Crystal record: Rb3Ge3BrCl2I6 (Cm)

Rb3Ge3BrCl2I6 was derived from CsGeBrI2 (Cm; itself made from CsGeI3 by substitution) by replacing Cs by Rb, then replacing 66.7% of the Br by Cl in an ordered pattern.

The geometry is from PBEsol (GPAW, 450 eV cutoff) under symmetry constraints. Single-point runs followed with the hybrid HSE06@PBE (GPAW). Values from the machine-learned potential MACE-MPA-0 follow a separate relaxation.

Computing times, on virtual CPUs of a shared server
Method | k-points | One run
PBEsol (GPAW) | 3×3×3 | 3.7 min on 2 CPUs
HSE06@PBE (GPAW) | 2×2×2 | 2.2 min on 4 CPUs
MACE-MPA-0 | n/a | under 1 s on 1 CPU
One run is the wall time to compute the 15-atom cell from scratch, at fixed geometry with those k-points, plus any analysis of its bands, orbitals and charges, which differs between methods.

A machine-learned potential finds that this structure, once disturbed, distorts and gains at least 7 meV per atom. Spin-orbit coupling is left out of the properties listed below, though the crystal holds I.

The crystal is monoclinic (Cm). Its primitive cell in extended XYZ format, in Å:
15
Lattice="0 8.2786 0 5.436 -4.1393 3.9063 5.1342 0 -8.3964" pbc="T T T"
Ge 7.574 4.139 -0.39
Ge 7.812 0 -4.479
Ge 2.414 4.139 -0.088
Cl 5.256 4.139 -0.761
Cl 5.263 4.139 -7.923
Br 5.268 0 -4.51
I 7.935 -2.065 -2.458
I 3.059 2.054 1.829
I 2.215 6.204 -2.252
I 7.935 2.065 -2.458
I 3.059 -2.054 1.829
I 2.215 2.074 -2.252
Rb 5.187 0 -0.673
Rb 5.149 4.139 -4.35
Rb 5.186 0 -8.184

Property | Method and value
Band gap (eV) | PBEsol gives 0.47, HSE06@PBE gives 0.93
Volume per atom (Å³) | PBEsol gives 36.26, MACE-MPA-0 gives 42.06
Harmonic-mean electron mass (m_e) | PBEsol gives 0.094
Harmonic-mean hole mass (m_e) | PBEsol gives 0.06

In PBEsol the gap is direct in this ordered cell; the valence edge is mainly I p and Ge s; the conduction edge is mainly Ge p.

At 0 K, MACE-MPA-0 finds a vibration that is very soft or unstable.